Relaxed structures: Ba2PdCuAl6

In Ba2PdCuAl6, every Pd atom was replaced by Zn, Ag or Au. Each began in the structure of Ba2PdCuAl6, and the atoms and the lattice relaxed within its symmetry.

Ba2PdCuAl6 (R-3m), relaxed in r2SCAN+rVV10+SOC:
{"group": "R-3m", "cell": {"a": 6.612, "c": 17.853}, "sites": [["Al", "18h", 0.0702, 0.5351, 0.2843], ["Ba", "6c", 0, 0, 0.2022], ["Cu", "3b", 0, 0, 0.5], ["Pd", "3a", 0, 0, 0]]}

Ba2PdCuAl6 (R-3m), relaxed in HISS:
{"group": "R-3m", "cell": {"a": 6.617, "c": 17.971}, "sites": [["Al", "18h", 0.07, 0.535, 0.285], ["Ba", "6c", 0, 0, 0.2021], ["Cu", "3b", 0, 0, 0.5], ["Pd", "3a", 0, 0, 0]]}

Ba2ZnCuAl6 (R-3m), unstable to distortion according to a learned potential, relaxed in PBEsol:
{"group": "R-3m", "cell": {"a": 6.673, "c": 17.578}, "sites": [["Al", "18h", 0.0705, 0.5352, 0.2843], ["Ba", "6c", 0, 0, 0.2007], ["Cu", "3b", 0, 0, 0.5], ["Zn", "3a", 0, 0, 0]]}

Ba2ZnCuAl6 (R-3m), unstable to distortion according to a learned potential, relaxed in r2SCAN+rVV10+SOC:
{"group": "R-3m", "cell": {"a": 6.695, "c": 17.73}, "sites": [["Al", "18h", 0.0726, 0.5363, 0.2856], ["Ba", "6c", 0, 0, 0.1997], ["Cu", "3b", 0, 0, 0.5], ["Zn", "3a", 0, 0, 0]]}

Ba2ZnCuAl6 (R-3m), unstable to distortion according to a learned potential, relaxed in HSE06:
{"group": "R-3m", "cell": {"a": 6.757, "c": 17.865}, "sites": [["Al", "18h", 0.0737, 0.5369, 0.2861], ["Ba", "6c", 0, 0, 0.1999], ["Cu", "3b", 0, 0, 0.5], ["Zn", "3a", 0, 0, 0]]}

Ba2ZnCuAl6 (R-3m), unstable to distortion according to a learned potential, relaxed in HISS:
{"group": "R-3m", "cell": {"a": 6.732, "c": 17.867}, "sites": [["Al", "18h", 0.0739, 0.537, 0.2863], ["Ba", "6c", 0, 0, 0.1999], ["Cu", "3b", 0, 0, 0.5], ["Zn", "3a", 0, 0, 0]]}

Ba2AgCuAl6 (R-3m), unstable to distortion according to a learned potential, relaxed in PBEsol:
{"group": "R-3m", "cell": {"a": 6.658, "c": 17.969}, "sites": [["Ag", "3a", 0, 0, 0], ["Al", "18h", 0.0737, 0.5368, 0.2818], ["Ba", "6c", 0, 0, 0.2037], ["Cu", "3b", 0, 0, 0.5]]}

Ba2AgCuAl6 (R-3m), unstable to distortion according to a learned potential, relaxed in r2SCAN+rVV10+SOC:
{"group": "R-3m", "cell": {"a": 6.689, "c": 18.075}, "sites": [["Ag", "3a", 0, 0, 0], ["Al", "18h", 0.0762, 0.5381, 0.2832], ["Ba", "6c", 0, 0, 0.2027], ["Cu", "3b", 0, 0, 0.5]]}

Ba2AgCuAl6 (R-3m), unstable to distortion according to a learned potential, relaxed in HSE06:
{"group": "R-3m", "cell": {"a": 6.72, "c": 18.256}, "sites": [["Ag", "3a", 0, 0, 0], ["Al", "18h", 0.0764, 0.5382, 0.2836], ["Ba", "6c", 0, 0, 0.203], ["Cu", "3b", 0, 0, 0.5]]}

Ba2AgCuAl6 (R-3m), unstable to distortion according to a learned potential, relaxed in HISS:
{"group": "R-3m", "cell": {"a": 6.709, "c": 18.226}, "sites": [["Ag", "3a", 0, 0, 0], ["Al", "18h", 0.077, 0.5385, 0.284], ["Ba", "6c", 0, 0, 0.2029], ["Cu", "3b", 0, 0, 0.5]]}

Ba2AuCuAl6 (R-3m), relaxed in PBEsol:
{"group": "R-3m", "cell": {"a": 6.635, "c": 18.021}, "sites": [["Al", "18h", 0.0738, 0.5369, 0.2817], ["Au", "3a", 0, 0, 0], ["Ba", "6c", 0, 0, 0.2037], ["Cu", "3b", 0, 0, 0.5]]}

Ba2AuCuAl6 (R-3m), relaxed in r2SCAN+rVV10+SOC:
{"group": "R-3m", "cell": {"a": 6.649, "c": 18.115}, "sites": [["Al", "18h", 0.0756, 0.5378, 0.2831], ["Au", "3a", 0, 0, 0], ["Ba", "6c", 0, 0, 0.2026], ["Cu", "3b", 0, 0, 0.5]]}

Ba2AuCuAl6 (R-3m), relaxed in HSE06:
{"group": "R-3m", "cell": {"a": 6.681, "c": 18.295}, "sites": [["Al", "18h", 0.0758, 0.5379, 0.2836], ["Au", "3a", 0, 0, 0], ["Ba", "6c", 0, 0, 0.203], ["Cu", "3b", 0, 0, 0.5]]}

Ba2AuCuAl6 (R-3m), relaxed in HISS:
{"group": "R-3m", "cell": {"a": 6.664, "c": 18.269}, "sites": [["Al", "18h", 0.0762, 0.5381, 0.2839], ["Au", "3a", 0, 0, 0], ["Ba", "6c", 0, 0, 0.2029], ["Cu", "3b", 0, 0, 0.5]]}
